Relaxed structures: Ti6ZnBi

One point defect at a time was put into Ti6ZnBi: Bi-on-Zn antisite; Zn-on-Bi antisite. The perfect cell has 32 atoms. Its lattice was held, and the atoms relaxed.

A neutral Bi-on-Zn antisite in Ti6ZnBi (Pm-3), 32-atom cell, relaxed in r2SCAN:
{"group": "Im-3", "cell": {"a": 10.349}, "sites": [["Bi", "2a", 0, 0, 0], ["Bi", "8c", 0.25, 0.25, 0.25], ["Ti", "24g", 0, 0.2507, 0.3808], ["Ti", "24g", 0, 0.2588, 0.1243], ["Zn", "6b", 0, 0, 0.5]]}

A neutral Bi-on-Zn antisite in Ti6ZnBi (Pm-3), 32-atom cell, relaxed in PBEsol:
{"group": "Im-3", "cell": {"a": 10.25}, "sites": [["Bi", "2a", 0, 0, 0], ["Bi", "8c", 0.25, 0.25, 0.25], ["Ti", "24g", 0, 0.2507, 0.3815], ["Ti", "24g", 0, 0.2584, 0.1244], ["Zn", "6b", 0, 0, 0.5]]}

A neutral Bi-on-Zn antisite in Ti6ZnBi (Pm-3), 32-atom cell, relaxed in r2SCAN+SOC:
{"group": "Im-3", "cell": {"a": 10.344}, "sites": [["Bi", "2a", 0, 0, 0], ["Bi", "8c", 0.25, 0.25, 0.25], ["Ti", "24g", 0, 0.2507, 0.3808], ["Ti", "24g", 0, 0.2589, 0.1242], ["Zn", "6b", 0, 0, 0.5]]}

A neutral Zn-on-Bi antisite in Ti6ZnBi (Pm-3), 32-atom cell, relaxed in r2SCAN:
{"group": "Im-3", "cell": {"a": 10.349}, "sites": [["Bi", "6b", 0, 0, 0.5], ["Ti", "24g", 0, 0.1254, 0.2427], ["Ti", "24g", 0, 0.3689, 0.25], ["Zn", "2a", 0, 0, 0], ["Zn", "8c", 0.25, 0.25, 0.25]]}

A neutral Zn-on-Bi antisite in Ti6ZnBi (Pm-3), 32-atom cell, relaxed in PBEsol:
{"group": "Im-3", "cell": {"a": 10.25}, "sites": [["Bi", "6b", 0, 0, 0.5], ["Ti", "24g", 0, 0.1255, 0.2425], ["Ti", "24g", 0, 0.3685, 0.2502], ["Zn", "2a", 0, 0, 0], ["Zn", "8c", 0.25, 0.25, 0.25]]}

A neutral Zn-on-Bi antisite in Ti6ZnBi (Pm-3), 32-atom cell, relaxed in r2SCAN+SOC:
{"group": "Im-3", "cell": {"a": 10.344}, "sites": [["Bi", "6b", 0, 0, 0.5], ["Ti", "24g", 0, 0.1254, 0.2427], ["Ti", "24g", 0, 0.369, 0.25], ["Zn", "2a", 0, 0, 0], ["Zn", "8c", 0.25, 0.25, 0.25]]}
